Relaxed structures: UFeS3

A uniaxial stress strained UFeS3 along [001]. Positive strain is tensile. The atoms and the rest of the lattice relaxed, so that the only stress is the imposed one.

UFeS3 (Cmcm), spin-polarized, relaxed in LDA (our DFT code):
{"group": "Cmcm", "cell": {"a": 3.605, "b": 10.261, "c": 8.376}, "sites": [["Fe", "4a", 0, 0, 0], ["S", "4c", 0, 0.0771, 0.25], ["S", "8f", 0, 0.3687, 0.0381], ["U", "4c", 0, 0.2255, 0.75]]}

UFeS3 (Cmcm), spin-polarized, relaxed in HSE06 (our DFT code) (doubtful):
{"group": "Cmcm", "cell": {"a": 3.792, "b": 11.857, "c": 8.694}, "sites": [["Fe", "4a", 0, 0, 0], ["S", "4c", 0, 0.0877, 0.25], ["S", "8f", 0, 0.3587, 0.0602], ["U", "4c", 0, 0.2457, 0.75]]}

UFeS3 (Cmcm), +0.8% uniaxial strain along [001], spin-polarized, relaxed in PBEsol (our DFT code):
{"group": "Cmcm", "cell": {"a": 3.624, "b": 10.29, "c": 8.501}, "sites": [["Fe", "4a", 0, 0, 0], ["S", "4c", 0, 0.0764, 0.25], ["S", "8f", 0, 0.3676, 0.0377], ["U", "4c", 0, 0.2253, 0.75]]}

UFeS3 (Cmcm), +0.8% uniaxial strain along [001], spin-polarized, relaxed in LDA (our DFT code):
{"group": "Cmcm", "cell": {"a": 3.601, "b": 10.197, "c": 8.444}, "sites": [["Fe", "4a", 0, 0, 0], ["S", "4c", 0, 0.0761, 0.25], ["S", "8f", 0, 0.3679, 0.0371], ["U", "4c", 0, 0.2244, 0.75]]}

UFeS3 (Cmcm), +1.6% uniaxial strain along [001], spin-polarized, relaxed in PBEsol (our DFT code):
{"group": "Cmcm", "cell": {"a": 3.62, "b": 10.229, "c": 8.568}, "sites": [["Fe", "4a", 0, 0, 0], ["S", "4c", 0, 0.0755, 0.25], ["S", "8f", 0, 0.3669, 0.0367], ["U", "4c", 0, 0.2241, 0.75]]}

UFeS3 (Cmcm), +1.6% uniaxial strain along [001], spin-polarized, relaxed in LDA (our DFT code):
{"group": "Cmcm", "cell": {"a": 3.596, "b": 10.138, "c": 8.511}, "sites": [["Fe", "4a", 0, 0, 0], ["S", "4c", 0, 0.0751, 0.25], ["S", "8f", 0, 0.3672, 0.0361], ["U", "4c", 0, 0.2234, 0.75]]}

UFeS3 (Cmcm), +1.6% uniaxial strain along [001], spin-polarized, relaxed in r2SCAN (VASP) (doubtful):
{"group": "Cmcm", "cell": {"a": 3.76, "b": 11.572, "c": 8.878}, "sites": [["Fe", "4a", 0, 0, 0], ["S", "4c", 0, 0.0862, 0.25], ["S", "8f", 0, 0.3624, 0.0596], ["U", "4c", 0, 0.242, 0.75]]}

UFeS3 (Cmcm), +2.4% uniaxial strain along [001], spin-polarized, relaxed in PBEsol (our DFT code):
{"group": "Cmcm", "cell": {"a": 3.614, "b": 10.172, "c": 8.636}, "sites": [["Fe", "4a", 0, 0, 0], ["S", "4c", 0, 0.0745, 0.25], ["S", "8f", 0, 0.3661, 0.0358], ["U", "4c", 0, 0.2232, 0.75]]}

UFeS3 (Cmcm), +2.4% uniaxial strain along [001], spin-polarized, relaxed in LDA (our DFT code):
{"group": "Cmcm", "cell": {"a": 3.59, "b": 10.084, "c": 8.578}, "sites": [["Fe", "4a", 0, 0, 0], ["S", "4c", 0, 0.0742, 0.25], ["S", "8f", 0, 0.3665, 0.0352], ["U", "4c", 0, 0.2225, 0.75]]}

UFeS3 (Cmcm), +2.4% uniaxial strain along [001], spin-polarized, relaxed in r2SCAN (VASP) (doubtful):
{"group": "Cmcm", "cell": {"a": 3.753, "b": 11.532, "c": 8.948}, "sites": [["Fe", "4a", 0, 0, 0], ["S", "4c", 0, 0.0862, 0.25], ["S", "8f", 0, 0.3625, 0.0597], ["U", "4c", 0, 0.2412, 0.75]]}

UFeS3 (Cmcm), +2.4% uniaxial strain along [001], spin-polarized, relaxed in HSE06 (our DFT code) (doubtful):
{"group": "Cmcm", "cell": {"a": 3.769, "b": 11.712, "c": 8.914}, "sites": [["Fe", "4a", 0, 0, 0], ["S", "4c", 0, 0.0873, 0.25], ["S", "8f", 0, 0.3589, 0.0607], ["U", "4c", 0, 0.2438, 0.75]]}

UFeS3 (Cmcm), +2.4% uniaxial strain along [001], other dimensions held, spin-polarized, relaxed in PBEsol (our DFT code):
{"group": "Cmcm", "cell": {"a": 3.629, "b": 10.354, "c": 8.636}, "sites": [["Fe", "4a", 0, 0, 0], ["S", "4c", 0, 0.0756, 0.25], ["S", "8f", 0, 0.3673, 0.0377], ["U", "4c", 0, 0.2256, 0.75]]}

UFeS3 (Cmcm), +2.4% uniaxial strain along [001], other dimensions held, spin-polarized, relaxed in LDA (our DFT code):
{"group": "Cmcm", "cell": {"a": 3.605, "b": 10.259, "c": 8.578}, "sites": [["Fe", "4a", 0, 0, 0], ["S", "4c", 0, 0.0753, 0.25], ["S", "8f", 0, 0.3676, 0.037], ["U", "4c", 0, 0.2246, 0.75]]}

UFeS3 (Cmcm), +2.4% uniaxial strain along [001], other dimensions held, spin-polarized, relaxed in r2SCAN (VASP) (doubtful):
{"group": "Cmcm", "cell": {"a": 3.775, "b": 11.656, "c": 8.948}, "sites": [["Fe", "4a", 0, 0, 0], ["S", "4c", 0, 0.0872, 0.25], ["S", "8f", 0, 0.3624, 0.0603], ["U", "4c", 0, 0.2419, 0.75]]}
